Relaxed structures: Hf3Zr4TaN8

The amount of O in Hf3Zr4TaN8 was varied, by putting it in place of one N atom (site 3 of 8) in cells of 48 and 16 atoms. In each cell the atoms and the lattice relaxed.

Hf3Zr4TaN8 (P3m1), relaxed in PBEsol (VASP):
{"group": "P3m1", "cell": {"a": 3.117, "c": 21.741}, "sites": [["Hf", "1a", 0, 0, 0.1879], ["Hf", "1c", "2/3", "1/3", 0.3118], ["Hf", "1c", "2/3", "1/3", 0.8133], ["N", "1b", "1/3", "2/3", 0.1268], ["N", "1b", "1/3", "2/3", 0.2499], ["N", "1b", "1/3", "2/3", 0.3734], ["N", "1b", "1/3", "2/3", 0.5003], ["N", "1b", "1/3", "2/3", 0.6292], ["N", "1b", "1/3", "2/3", 0.7481], ["N", "1b", "1/3", "2/3", 0.8726], ["N", "1b", "1/3", "2/3", 0.9995], ["Ta", "1a", 0, 0, 0.6881], ["Zr", "1a", 0, 0, 0.4375], ["Zr", "1a", 0, 0, 0.9365], ["Zr", "1c", "2/3", "1/3", 0.0632], ["Zr", "1c", "2/3", "1/3", 0.562]]}

O substituting for N (site 3 of 8) in Hf3Zr4TaN8 (P3m1), 4.17% O, relaxed in r2SCAN (VASP):
{"group": "P31m", "cell": {"a": 5.427, "c": 21.942}, "sites": [["Hf", "3c", 0, 0.3382, 0.8135], ["Hf", "3c", 0, 0.6621, 0.6871], ["Hf", "3c", 0, 0.6666, 0.1864], ["N", "1a", 0, 0, 0.0003], ["N", "1a", 0, 0, 0.1276], ["N", "1a", 0, 0, 0.2513], ["N", "1a", 0, 0, 0.3706], ["N", "1a", 0, 0, 0.5002], ["N", "1a", 0, 0, 0.6283], ["N", "1a", 0, 0, 0.8713], ["N", "2b", "1/3", "2/3", 0.0004], ["N", "2b", "1/3", "2/3", 0.1276], ["N", "2b", "1/3", "2/3", 0.2513], ["N", "2b", "1/3", "2/3", 0.3706], ["N", "2b", "1/3", "2/3", 0.5], ["N", "2b", "1/3", "2/3", 0.6269], ["N", "2b", "1/3", "2/3", 0.7504], ["N", "2b", "1/3", "2/3", 0.8731], ["O", "1a", 0, 0, 0.7503], ["Ta", "3c", 0, 0.3333, 0.3116], ["Zr", "3c", 0, 0.3329, 0.5623], ["Zr", "3c", 0, 0.3334, 0.0639], ["Zr", "3c", 0, 0.6667, 0.4381], ["Zr", "3c", 0, 0.6671, 0.9368]]}

O substituting for N (site 3 of 8) in Hf3Zr4TaN8 (P3m1), 4.17% O, relaxed in PBEsol (VASP):
{"group": "P31m", "cell": {"a": 5.396, "c": 21.768}, "sites": [["Hf", "3c", 0, 0.3379, 0.8134], ["Hf", "3c", 0, 0.6624, 0.687], ["Hf", "3c", 0, 0.6666, 0.1868], ["N", "1a", 0, 0, 0.0003], ["N", "1a", 0, 0, 0.1275], ["N", "1a", 0, 0, 0.2518], ["N", "1a", 0, 0, 0.3707], ["N", "1a", 0, 0, 0.4999], ["N", "1a", 0, 0, 0.628], ["N", "1a", 0, 0, 0.8718], ["N", "2b", "1/3", "2/3", 0.0004], ["N", "2b", "1/3", "2/3", 0.1275], ["N", "2b", "1/3", "2/3", 0.2518], ["N", "2b", "1/3", "2/3", 0.3707], ["N", "2b", "1/3", "2/3", 0.4997], ["N", "2b", "1/3", "2/3", 0.6265], ["N", "2b", "1/3", "2/3", 0.7502], ["N", "2b", "1/3", "2/3", 0.8734], ["O", "1a", 0, 0, 0.7501], ["Ta", "3c", 0, 0.3333, 0.3118], ["Zr", "3c", 0, 0.333, 0.5622], ["Zr", "3c", 0, 0.3334, 0.0638], ["Zr", "3c", 0, 0.6667, 0.4379], ["Zr", "3c", 0, 0.667, 0.937]]}

O substituting for N (site 3 of 8) in Hf3Zr4TaN8 (P3m1), 12.5% O, relaxed in r2SCAN (VASP):
16
Lattice="3.1274 0 0 -1.5637 2.7084 0 0 0 22.0578" pbc="T T T"
Zr 1.564 0.903 1.363
N 0 1.806 2.808
Hf 0 0 4.061
O 0 1.806 5.507
Hf 1.564 0.903 6.962
N 0 1.806 8.223
Zr 0 0 9.685
N 0 1.806 11.046
Zr 1.564 0.903 12.409
N 0 1.806 13.896
Ta 0 0 15.189
N 0 1.806 16.511
Hf 1.564 0.903 17.935
N 0 1.806 19.225
Zr 0 0 20.635
N 0 1.806 22.034

O substituting for N (site 3 of 8) in Hf3Zr4TaN8 (P3m1), 12.5% O, relaxed in PBEsol (VASP):
16
Lattice="3.1105 0 0 -1.5553 2.6938 0 0 0 21.8691" pbc="T T T"
Zr 1.555 0.898 1.351
N 0 1.796 2.782
Hf 0 0 4.032
O 0 1.796 5.463
Hf 1.555 0.898 6.896
N 0 1.796 8.152
Zr 0 0 9.599
N 0 1.796 10.955
Zr 1.555 0.898 12.307
N 0 1.796 13.775
Ta 0 0 15.055
N 0 1.796 16.362
Hf 1.555 0.898 17.779
N 0 1.796 19.07
Zr 0 0 20.464
N 0 1.796 21.848
